Relaxed structures: ZrHfO4

In ZrHfO4, one Hf atom in 4 was replaced by Sc, In or Ta. All runs used one cell of 24 atoms, in which the atoms and the lattice relaxed.

Sc substituting for Hf in ZrHfO4 (P-4m2), 1 in 4, spin-polarized, relaxed in PBEsol (VASP):
{"group": "I-4m2", "cell": {"a": 7.18, "c": 10.222}, "sites": [["Hf", "2b", 0, 0, 0.5], ["Hf", "4f", 0, 0.5, 0.0002], ["O", "8i", 0, 0.2455, 0.6475], ["O", "8i", 0, 0.2495, 0.4011], ["O", "8i", 0, 0.2532, 0.8979], ["O", "8i", 0, 0.2571, 0.1497], ["Sc", "2a", 0, 0, 0], ["Zr", "8h", 0.2498, 0.2502, 0.75]]}

In substituting for Hf in ZrHfO4 (P-4m2), 1 in 4, spin-polarized, relaxed in PBEsol (VASP):
{"group": "I-4m2", "cell": {"a": 7.209, "c": 10.284}, "sites": [["Hf", "2b", 0, 0, 0.5], ["Hf", "4f", 0, 0.5, 0.0024], ["In", "2a", 0, 0, 0], ["O", "8i", 0, 0.2473, 0.4031], ["O", "8i", 0, 0.2477, 0.6492], ["O", "8i", 0, 0.2543, 0.8972], ["O", "8i", 0, 0.2656, 0.1528], ["Zr", "8h", 0.2493, 0.2507, 0.75]]}
